Relaxed structures: Pb3ZrTi2O9

In Pb3ZrTi2O9 at 1.5 GPa, every Zr atom was replaced by Sn or Hf. Each began in the structure of Pb3ZrTi2O9, and the atoms and the lattice relaxed at 1.5 GPa within its symmetry.

Pb3SnTi2O9 (P4/mmm), at 1.5 GPa, relaxed in r2SCAN (VASP):
{"group": "P4/mmm", "cell": {"a": 3.985, "c": 11.899}, "sites": [["O", "1c", 0.5, 0.5, 0], ["O", "2e", 0, 0.5, 0.5], ["O", "2h", 0.5, 0.5, 0.3257], ["O", "4i", 0, 0.5, 0.1633], ["Pb", "1a", 0, 0, 0], ["Pb", "2g", 0, 0, 0.3249], ["Sn", "1d", 0.5, 0.5, 0.5], ["Ti", "2h", 0.5, 0.5, 0.1638]]}

Pb3SnTi2O9 (P4/mmm), at 1.5 GPa, relaxed in PBEsol (Quantum ESPRESSO):
{"group": "P4/mmm", "cell": {"a": 3.97, "c": 11.846}, "sites": [["O", "1c", 0.5, 0.5, 0], ["O", "2e", 0, 0.5, 0.5], ["O", "2h", 0.5, 0.5, 0.3252], ["O", "4i", 0, 0.5, 0.1628], ["Pb", "1a", 0, 0, 0], ["Pb", "2g", 0, 0, 0.3243], ["Sn", "1d", 0.5, 0.5, 0.5], ["Ti", "2h", 0.5, 0.5, 0.1635]]}

Pb3HfTi2O9 (P4/mmm), at 1.5 GPa, relaxed in r2SCAN (VASP):
{"group": "P4/mmm", "cell": {"a": 4.007, "c": 11.909}, "sites": [["Hf", "1d", 0.5, 0.5, 0.5], ["O", "1c", 0.5, 0.5, 0], ["O", "2e", 0, 0.5, 0.5], ["O", "2h", 0.5, 0.5, 0.3244], ["O", "4i", 0, 0.5, 0.1633], ["Pb", "1a", 0, 0, 0], ["Pb", "2g", 0, 0, 0.3231], ["Ti", "2h", 0.5, 0.5, 0.1635]]}

Pb3HfTi2O9 (P4/mmm), at 1.5 GPa, relaxed in PBEsol (Quantum ESPRESSO):
{"group": "P4/mmm", "cell": {"a": 3.996, "c": 11.86}, "sites": [["Hf", "1d", 0.5, 0.5, 0.5], ["O", "1c", 0.5, 0.5, 0], ["O", "2e", 0, 0.5, 0.5], ["O", "2h", 0.5, 0.5, 0.3235], ["O", "4i", 0, 0.5, 0.1627], ["Pb", "1a", 0, 0, 0], ["Pb", "2g", 0, 0, 0.3221], ["Ti", "2h", 0.5, 0.5, 0.1631]]}
